Orthorhombic Li2HgSnS2Te2 from first principles

This crystal was modelled from Cu2HgSnS2Te2 (Fmm2) by replacing Cu by Li, then rearranging the Li and Sn atoms into a pattern of space group Ama2.

Structure relaxed by r2SCAN in the program VASP. Also run on that structure: the hybrid HSE06 (VASP). Relaxed separately: PBEsol (GPAW).

Computing times, on virtual CPUs of a shared Intel Xeon server
Method | k-points | One run
r2SCAN (VASP) | 4×4×3 | not given
r2SCAN (GPAW) | 4×4×3 | 5.9 min on 8 CPUs
PBEsol (GPAW) | 4×4×3 | 2.9 min on 4 CPUs
mBJ (VASP) | 4×4×3 | not given
TASK (GPAW) | 4×4×3 | 8.9 min on 6 CPUs
B3PW91 (VASP) | 2×2×2 | not given
HSE06 (VASP) | 2×2×2 | not given
One run is the wall time to compute the 16-atom cell from scratch, at fixed geometry with those k-points, plus any analysis of its bands, orbitals and charges, which differs between methods.

Spin-orbit coupling is left out of the properties listed below, though the crystal holds Hg and Te. The formation energy's elemental references include the S8 molecule.

The crystal is orthorhombic (Ama2). Its primitive cell in POSCAR format:
Li2HgSnS2Te2
1.0
4.3334 0 6.0926
4.3334 0 -6.0926
0 8.5082 0
S Li Sn Te Hg
4 4 2 4 2
Direct
0.9199 0.1218 0.7533
0.3782 0.5801 0.2533
0.9199 0.1218 0.2467
0.3782 0.5801 0.7467
0.7449 0.7551 0.25
0.7449 0.7551 0.75
0.8236 0.2242 0.5
0.2758 0.6764 0
0.259 0.241 0.75
0.259 0.241 0.25
0.3984 0.0752 0.5
0.9253 0.6901 0
0.8099 0.5747 0.5
0.4248 0.1016 0
0.1802 0.6468 0.5
0.8532 0.3198 0

Property | r2SCAN | HSE06 | PBEsol
Band gap (eV) | 0.00 | 0.21 | 0.00
Formation energy (eV/atom) | −0.620 | n/a | −0.505
Volume per atom (Å³) | 28.08 | n/a | 27.17

It has no band gap in r2SCAN. The hybrid B3PW91 in the program VASP disagrees on the band gap, giving 0.59 eV.

At 0 K, the machine-learned potential PET-OMAD-S+D3(BJ) finds a vibration that is very soft or unstable. In r2SCAN another ordering, of space group C2, lies 90 meV/atom lower.